Relaxed structures: Ta2CrSe4Te2

The amount of Cl in Ta2CrSe4Te2 was varied, by putting it in place of one Se atom (site 4 of 4) in cells of 36 and 9 atoms. In each cell the atoms and the lattice relaxed.

Ta2CrSe4Te2 (P3m1), not the ground state, relaxed in r2SCAN+rVV10 (VASP) (doubtful):
{"group": "P3m1", "cell": {"a": 3.458, "c": 20.522}, "sites": [["Cr", "1a", 0, 0, 0.9998], ["Se", "1a", 0, 0, 0.2458], ["Se", "1a", 0, 0, 0.4079], ["Se", "1b", "1/3", "2/3", 0.5636], ["Se", "1b", "1/3", "2/3", 0.7257], ["Ta", "1a", 0, 0, 0.6446], ["Ta", "1b", "1/3", "2/3", 0.3269], ["Te", "1b", "1/3", "2/3", 0.0825], ["Te", "1b", "1/3", "2/3", 0.9173]]}

Cl substituting for Se (site 4 of 4) in Ta2CrSe4Te2 (P3m1), 6.25% Cl, spin-polarized, relaxed in rVV10 (our DFT code) (doubtful):
{"group": "P3m1", "cell": {"a": 7.002, "c": 20.501}, "sites": [["Cl", "1a", 0, 0, 0.5693], ["Cr", "1b", "1/3", "2/3", 0.9983], ["Cr", "3d", 0.3384, 0.1692, 0.9982], ["Se", "1a", 0, 0, 0.7229], ["Se", "1b", "1/3", "2/3", 0.244], ["Se", "1b", "1/3", "2/3", 0.4103], ["Se", "3d", 0.0011, 0.5006, 0.7295], ["Se", "3d", 0.003, 0.5015, 0.562], ["Se", "3d", 0.3338, 0.1669, 0.245], ["Se", "3d", 0.334, 0.167, 0.4094], ["Ta", "1a", 0, 0, 0.3273], ["Ta", "1b", "1/3", "2/3", 0.646], ["Ta", "3d", 0.0034, 0.5017, 0.3271], ["Ta", "3d", 0.3537, 0.1769, 0.646], ["Te", "1a", 0, 0, 0.0817], ["Te", "1a", 0, 0, 0.9147], ["Te", "3d", 0.5007, 0.0015, 0.9129], ["Te", "3d", 0.5008, 0.0016, 0.0838]]}

Cl substituting for Se (site 4 of 4) in Ta2CrSe4Te2 (P3m1), 6.25% Cl, spin-polarized, relaxed in r2SCAN+rVV10 (VASP) (doubtful):
{"group": "P3m1", "cell": {"a": 6.988, "c": 20.655}, "sites": [["Cl", "1a", 0, 0, 0.5687], ["Cr", "1b", "1/3", "2/3", 0.9992], ["Cr", "3d", 0.3539, 0.1769, 0.9992], ["Se", "1a", 0, 0, 0.7184], ["Se", "1b", "1/3", "2/3", 0.2489], ["Se", "1b", "1/3", "2/3", 0.4083], ["Se", "3d", 0.0009, 0.5005, 0.7247], ["Se", "3d", 0.0031, 0.5015, 0.5625], ["Se", "3d", 0.3334, 0.1667, 0.4088], ["Se", "3d", 0.3334, 0.1667, 0.2483], ["Ta", "1a", 0, 0, 0.3286], ["Ta", "1b", "1/3", "2/3", 0.6438], ["Ta", "3d", 0.3534, 0.1767, 0.6438], ["Ta", "3d", 0.5008, 0.0015, 0.3286], ["Te", "1a", 0, 0, 0.0795], ["Te", "1a", 0, 0, 0.9186], ["Te", "3d", 0.0043, 0.5022, 0.0868], ["Te", "3d", 0.0045, 0.5022, 0.9114]]}

Cl substituting for Se (site 4 of 4) in Ta2CrSe4Te2 (P3m1), 25% Cl, not the ground state, relaxed in rVV10 (our DFT code) (doubtful):
9
Lattice="1.731 -2.9982 0 -3.4621 0 0 0 0 -20.452" pbc="T T T"
Cr 0 0 -20.426
Te -1.731 -0.999 -18.69
Se -1.731 -0.999 -14.837
Ta 0 0 -13.155
Cl -1.731 -0.999 -11.511
Se 0 0 -8.425
Ta -1.731 -0.999 -6.718
Se 0 0 -5.022
Te -1.731 -0.999 -1.716

Cl substituting for Se (site 4 of 4) in Ta2CrSe4Te2 (P3m1), 25% Cl, not the ground state, relaxed in r2SCAN+rVV10 (VASP) (doubtful):
9
Lattice="1.7077 -2.9579 0 -3.4154 0 0 0 0 -20.4835" pbc="T T T"
Te -1.708 -0.986 -18.784
Se -1.708 -0.986 -14.809
Ta 0 0 -13.156
Cl -1.708 -0.986 -11.53
Se 0 0 -8.401
Ta -1.708 -0.986 -6.721
Se 0 0 -5.053
Te -1.708 -0.986 -1.713
Cr 0 0 -0.005
